Relaxed structures: HfZrTi2O8

In HfZrTi2O8, every O atom was replaced by S or Se. Each began in the structure of HfZrTi2O8, and the atoms and the lattice relaxed within its symmetry.

HfZrTi2S8 (Pm), relaxed in PBE (Quantum ESPRESSO):
{"group": "Pm", "cell": {"a": 6.472, "b": 3.73, "c": 10.012, "beta": 107.83}, "sites": [["Hf", "1b", 0.228, 0.5, 0.1838], ["S", "1a", 0.419, 0, 0.6123], ["S", "1a", 0.4478, 0, 0.1222], ["S", "1a", 0.9285, 0, 0.1153], ["S", "1a", 0.9383, 0, 0.6097], ["S", "1b", 0.0626, 0.5, 0.3898], ["S", "1b", 0.0733, 0.5, 0.886], ["S", "1b", 0.5506, 0.5, 0.8785], ["S", "1b", 0.5802, 0.5, 0.3868], ["Ti", "1a", 0.7766, 0, 0.321], ["Ti", "1b", 0.224, 0.5, 0.6795], ["Zr", "1a", 0.7712, 0, 0.8152]]}

HfZrTi2Se8 (Pm), relaxed in PBE (Quantum ESPRESSO):
{"group": "Pm", "cell": {"a": 6.843, "b": 3.866, "c": 10.639, "beta": 107.86}, "sites": [["Hf", "1b", 0.2275, 0.5, 0.1849], ["Se", "1a", 0.422, 0, 0.6105], ["Se", "1a", 0.4477, 0, 0.1194], ["Se", "1a", 0.9273, 0, 0.1135], ["Se", "1a", 0.9379, 0, 0.6101], ["Se", "1b", 0.0629, 0.5, 0.3894], ["Se", "1b", 0.0741, 0.5, 0.8876], ["Se", "1b", 0.5508, 0.5, 0.8813], ["Se", "1b", 0.5772, 0.5, 0.3886], ["Ti", "1a", 0.7759, 0, 0.3189], ["Ti", "1b", 0.2249, 0.5, 0.6817], ["Zr", "1a", 0.7717, 0, 0.8141]]}
